Relaxed structures: K2NbCl6

One point defect at a time was put into K2NbCl6: Cl vacancy (1-fold site); Nb vacancy. The perfect cell has 36 atoms. Its lattice was held, and the atoms relaxed.

K2NbCl6 (P4/mnc), relaxed in r2SCAN:
{"group": "P4/mnc", "cell": {"a": 6.913, "c": 10.235}, "sites": [["Cl", "4e", 0, 0, 0.2373], ["Cl", "8h", 0.2016, 0.2845, 0], ["K", "4d", 0, 0.5, 0.25], ["Nb", "2a", 0, 0, 0]]}

K2NbCl6 (P4/mnc), relaxed in PBEsol:
{"group": "P4/mnc", "cell": {"a": 6.873, "c": 10.028}, "sites": [["Cl", "4e", 0, 0, 0.24], ["Cl", "8h", 0.2077, 0.2801, 0], ["K", "4d", 0, 0.5, 0.25], ["Nb", "2a", 0, 0, 0]]}

A neutral Cl vacancy (1-fold site) in K2NbCl6 (P4/mnc), 36-atom cell, relaxed in r2SCAN:
35
Lattice="-6.9127 6.9127 0 -6.9127 -6.9127 0 6.9127 0 10.2354" pbc="T T T"
Cl -0.403 -0.646 2.073
Cl -6.91 -0.007 2.374
Cl -3.336 -3.432 2.568
K -10.238 -0.129 2.611
K -6.988 -3.297 2.653
K -3.591 0.01 2.661
Cl -3.606 3.343 2.653
K -6.896 3.174 2.833
Cl -5.209 -5.22 4.783
Nb -3.487 -3.516 4.997
Cl -5.188 -1.793 5.008
Cl -1.794 1.659 4.974
Cl -1.766 5.093 4.966
Cl -1.766 -1.82 5.116
Cl -8.707 1.659 5.108
Nb -3.487 3.397 5.086
Cl -5.188 5.119 5.075
Cl -5.209 1.692 5.299
K 0.017 3.174 7.249
Cl -3.606 -3.57 7.429
K -0.075 -3.297 7.429
K 3.322 0.01 7.422
K -3.325 -0.129 7.471
Cl -3.336 3.481 7.514
Cl 0.002 -0.007 7.708
Cl -7.316 -0.646 8.01
Nb 0.09 -6.737 10.159
Cl 1.291 -4.768 10.159
Cl -1.315 -2.013 10.159
Cl 2.048 -1.252 10.159
Cl -4.833 -1.188 10.159
Nb -0.007 0.031 10.159
Cl -2.053 1.311 10.159
Cl 4.866 1.297 10.159
Cl 1.223 2.1 10.159

A neutral Cl vacancy (1-fold site) in K2NbCl6 (P4/mnc), 36-atom cell, relaxed in PBEsol:
35
Lattice="-6.8733 6.8733 0 -6.8733 -6.8733 0 6.8733 0 10.0282" pbc="T T T"
Cl -0.429 -0.656 2.046
Cl -6.874 -0.016 2.353
Cl -3.311 -3.408 2.491
K -6.951 -3.275 2.588
K -10.162 -0.117 2.551
K -3.59 0.022 2.598
Cl -3.586 3.328 2.569
K -6.853 3.143 2.761
Cl -5.176 -5.191 4.686
Nb -3.467 -3.492 4.898
Cl -5.162 -1.784 4.911
Cl -1.781 1.656 4.868
Cl -1.758 5.071 4.866
Cl -1.758 -1.803 5.013
Cl -8.654 1.656 5.011
Nb -3.467 3.382 4.98
Cl -5.162 5.09 4.967
Cl -5.176 1.683 5.192
K 0.02 3.143 7.118
Cl -3.586 -3.545 7.309
K -0.078 -3.275 7.29
K -3.289 -0.117 7.328
K 3.284 0.022 7.28
Cl -3.311 3.465 7.388
Cl 0 -0.016 7.526
Cl -7.302 -0.656 7.833
Nb 0.082 -6.708 9.953
Cl 1.314 -4.768 9.953
Cl -1.354 -1.979 9.953
Cl 2.011 -1.292 9.953
Cl -4.819 -1.192 9.953
Nb -0.009 0.02 9.953
Cl -2.011 1.342 9.953
Cl 4.874 1.343 9.953
Cl 1.267 2.047 9.953

A neutral Nb vacancy in K2NbCl6 (P4/mnc), 36-atom cell, relaxed in r2SCAN:
{"group": "I4/m", "cell": {"a": 9.776, "c": 20.471}, "sites": [["Cl", "4e", 0, 0, 0.1439], ["Cl", "4e", 0, 0, 0.3841], ["Cl", "8g", 0, 0.5, 0.1336], ["Cl", "8h", 0.0091, 0.7585, 0.5], ["Cl", "8h", 0.0094, 0.7373, 0], ["Cl", "16i", 0.0669, 0.7318, 0.2552], ["K", "16i", 0.2088, 0.2211, 0.1062], ["Nb", "2b", 0, 0, 0.5], ["Nb", "4d", 0, 0.5, 0.25]]}

A neutral Nb vacancy in K2NbCl6 (P4/mnc), 36-atom cell, relaxed in PBEsol:
{"group": "I4/m", "cell": {"a": 9.72, "c": 20.056}, "sites": [["Cl", "4e", 0, 0, 0.1457], ["Cl", "4e", 0, 0, 0.3826], ["Cl", "8g", 0, 0.5, 0.1319], ["Cl", "8h", 0.0086, 0.7578, 0.5], ["Cl", "8h", 0.0103, 0.7372, 0], ["Cl", "16i", 0.0678, 0.7319, 0.2556], ["K", "16i", 0.207, 0.2211, 0.1068], ["Nb", "2b", 0, 0, 0.5], ["Nb", "4d", 0, 0.5, 0.25]]}
